Magnetic moments of Cr9GaGeSi (Pmm2)

The starting structure is that of V9GaGeSi (Pmm2), with V replaced by Cr.

VASP relaxed the atoms and the lattice in PBE, with PBE PAW potentials (Si, Cr_pv, Ga_d, Ge_d), a 520 eV cutoff, Gaussian smearing of 0.1 eV and 6×6×2 k-points along the computed cell's own vectors. The spins are collinear and spin–orbit coupling is left out, so no moment has an orbital part. An atom's moment is the part within a sphere round it, so the atoms' moments needn't add up to the cell's.

Computing times, on virtual CPUs of a shared server
Method | k-points | Work | Runs | Total CPU time
PBE (VASP) | 6×6×2 | 1 cell of 24 atoms, relaxed | 2 | 5 h
A total includes any relaxation, mostly from another method's geometry, and further runs for band edges, spin states, other properties or references, whose cells and meshes can differ.

The PBE formation energy is against the pure elements, each relaxed by the same method, and has no fitted corrections. In a test on known compounds, such values lay typically 0.05 eV per atom from measured enthalpies, and over 0.18 in one case of ten. It doesn't show whether the crystal is stable against other compounds.

The crystal is orthorhombic, Pmm2 (No. 25), with a = 4.561 Å, b = 4.561 Å, c = 13.690 Å. These and the sites are of the conventional cell, and the computed one has 24 atoms.

Element | Site | Position | Spin moment in PBE (μB)
Si | 1d | 1/2, 1/2, 0.1658 | 0.00
Si | 1a | 0, 0, 0.0009 | 0.00
Cr | 1c | 1/2, 0, 0.7508 | 0.00
Cr | 1c | 1/2, 0, 0.4154 | 0.00
Cr | 1c | 1/2, 0, 0.0832 | 0.00
Cr | 2f | 0.2480, 1/2, 0.0025 | 0.00
Cr | 2f | 0.2495, 1/2, 0.6672 | 0.00
Cr | 2f | 0.2531, 1/2, 0.3299 | 0.00
Cr | 2g | 0, 0.2459, 0.8367 | 0.00
Cr | 2g | 0, 0.2493, 0.4992 | 0.00
Cr | 2g | 0, 0.2515, 0.1644 | 0.00
Cr | 1c | 1/2, 0, 0.9192 | 0.00
Cr | 1c | 1/2, 0, 0.5835 | 0.00
Cr | 1c | 1/2, 0, 0.2478 | 0.00
Ga | 1d | 1/2, 1/2, 0.8346 | 0.00
Ga | 1d | 1/2, 1/2, 0.4992 | 0.00
Ge | 1a | 0, 0, 0.6675 | 0.00
Ge | 1a | 0, 0, 0.3320 | 0.00

Net spin moment of the 24-atom cell: PBE gives 0.00 μB
Formation energy: PBE gives −0.163 eV/atom
Volume: PBE gives 11.87 Å³ per atom

In PBE the state given has no atom with a moment of 0.1 μB or more, and no gap or one of under 0.1 eV. Its spins started with sizes of 3 μB on Cr. The crystal was relaxed from a start with parallel spins. No antiparallel start was tried, and one might keep its moments. The relaxation kept the symmetry of the atoms and their starting spins. Any distortions of under 0.02 Å were then averaged out.